Relaxed structures: LaSnSe

One point defect at a time was put into LaSnSe: Se vacancy; Sn vacancy; Se interstitial. The perfect cell has 30 atoms. Its lattice was held, and the atoms relaxed.

LaSnSe (I4/mmm), relaxed in PBEsol:
{"group": "I4/mmm", "cell": {"a": 4.176, "c": 18.846}, "sites": [["La", "4e", 0, 0, 0.153], ["Se", "4e", 0, 0, 0.3148], ["Sn", "4c", 0, 0.5, 0]]}

A neutral Se vacancy in LaSnSe (I4/mmm), 30-atom cell, relaxed in r2SCAN:
{"group": "I4", "cell": {"a": 9.433, "c": 19.322}, "sites": [["La", "2a", 0, 0, 0.0513], ["La", "2a", 0, 0, 0.3358], ["La", "8c", 0.0993, 0.3024, 0.8511], ["La", "8c", 0.1067, 0.3164, 0.5519], ["Se", "2a", 0, 0, 0.8877], ["Se", "8c", 0.0982, 0.2898, 0.3912], ["Se", "8c", 0.1041, 0.3014, 0.0128], ["Sn", "4b", 0, 0.5, 0.2059], ["Sn", "8c", 0.0985, 0.8014, 0.6956], ["Sn", "8c", 0.1009, 0.7984, 0.1971]]}

A neutral Se vacancy in LaSnSe (I4/mmm), 30-atom cell, relaxed in PBEsol:
{"group": "I4", "cell": {"a": 9.337, "c": 18.846}, "sites": [["La", "2a", 0, 0, 0.0497], ["La", "2a", 0, 0, 0.3382], ["La", "8c", 0.0987, 0.3018, 0.8518], ["La", "8c", 0.1057, 0.315, 0.5508], ["Se", "2a", 0, 0, 0.8861], ["Se", "8c", 0.0985, 0.2906, 0.3894], ["Se", "8c", 0.1037, 0.3011, 0.0145], ["Sn", "4b", 0, 0.5, 0.2058], ["Sn", "8c", 0.0992, 0.801, 0.6964], ["Sn", "8c", 0.1, 0.7988, 0.1971]]}

A neutral Sn vacancy in LaSnSe (I4/mmm), 30-atom cell, relaxed in r2SCAN:
{"group": "C2/m", "cell": {"a": 13.34, "b": 19.322, "c": 9.433, "beta": 135.0}, "sites": [["La", "4h", 0, 0.15, 0.5], ["La", "8j", 0.1032, 0.3481, 0.8994], ["La", "8j", 0.2005, 0.152, 0.3014], ["Se", "4h", 0, 0.3111, 0.5], ["Se", "8j", 0.0994, 0.1882, 0.8998], ["Se", "8j", 0.196, 0.315, 0.2946], ["Sn", "2a", 0, 0, 0], ["Sn", "4i", 0.0998, 0, 0.3998], ["Sn", "4i", 0.1, 0.5, 0.395], ["Sn", "4i", 0.1977, 0, 0.802], ["Sn", "4i", 0.2006, 0.5, 0.7917]]}

A neutral Sn vacancy in LaSnSe (I4/mmm), 30-atom cell, relaxed in PBEsol:
{"group": "C2/m", "cell": {"a": 13.204, "b": 18.846, "c": 9.337, "beta": 135.0}, "sites": [["La", "4h", 0, 0.1511, 0.5], ["La", "8j", 0.1022, 0.3469, 0.899], ["La", "8j", 0.2003, 0.1528, 0.3013], ["Se", "4h", 0, 0.3131, 0.5], ["Se", "8j", 0.0996, 0.186, 0.9001], ["Se", "8j", 0.1964, 0.3167, 0.295], ["Sn", "2a", 0, 0, 0], ["Sn", "4i", 0.0952, 0, 0.3968], ["Sn", "4i", 0.1004, 0.5, 0.3843], ["Sn", "4i", 0.1958, 0.5, 0.783], ["Sn", "4i", 0.2069, 0, 0.8098]]}

A neutral Se interstitial in LaSnSe (I4/mmm), 30-atom cell, relaxed in r2SCAN:
31
Lattice="4.2186 8.4372 0 -8.4372 4.2186 0 2.1093 -6.3279 9.661" pbc="T T T"
Sn 0.104 6.208 0.051
Sn -6.324 4.08 0.189
Sn -2.073 2.155 0.888
La -4.159 8.299 2.694
La 0.095 -0.178 2.789
La 0.125 4.123 2.777
La -4.206 4.155 2.793
La -0.022 8.268 2.765
Se -6.258 1.97 3.418
Se 2.17 6.235 3.377
Se 2.138 1.982 3.473
Se -2.045 6.159 3.453
Se -2.064 1.941 3.578
Se 4.265 4.049 5.834
Se -4.17 -0.156 5.867
Se 0.048 -0.121 5.856
Se -4.159 4.036 5.868
Se 0.039 4.049 5.872
La -2.072 -2.246 6.432
La 2.172 -2.269 6.465
La 2.174 1.938 6.562
La -2.091 6.124 6.55
La -2.055 1.951 6.801
Sn 0.006 -1.809 8.97
Sn 2.49 -4.356 9.067
Se 4.255 1.654 9.138
Sn 1.797 4.136 9.057
Sn -2.038 4.082 9.476
Sn -2.159 -0.119 9.626
Sn 0.089 1.875 9.576
Sn -4.163 2.023 9.59

A neutral Se interstitial in LaSnSe (I4/mmm), 30-atom cell, relaxed in PBEsol:
31
Lattice="4.1755 8.351 0 -8.351 4.1755 0 2.0878 -6.2633 9.4231" pbc="T T T"
Sn -6.26 4.048 0.152
Sn -2.062 2.085 0.934
La 0.075 -0.162 2.725
La -4.153 4.098 2.723
La 0.107 4.07 2.714
La -4.117 8.213 2.664
La -0.01 8.195 2.707
Se -6.199 1.962 3.285
Se 2.119 1.955 3.348
Se -2.019 6.099 3.33
Se 2.139 6.173 3.254
Se -2.042 1.924 3.588
Se -4.14 -0.142 5.749
Se 0.039 -0.121 5.74
Se -4.101 3.994 5.741
Se 4.221 4.017 5.728
Se 0.044 3.999 5.758
La -2.069 -2.213 6.259
La 2.148 -2.221 6.281
La 2.162 1.903 6.378
La -2.061 6.067 6.368
La -2.033 1.926 6.639
Sn 0.01 -1.849 8.747
Sn 2.435 -4.284 8.82
Sn 1.794 4.076 8.808
Se 4.24 1.679 8.88
Sn -2.006 4.043 9.249
Sn -2.139 -0.128 9.368
Sn 2.204 -0.113 9.412
Sn 0.073 1.851 9.37
Sn -4.112 2.012 9.397
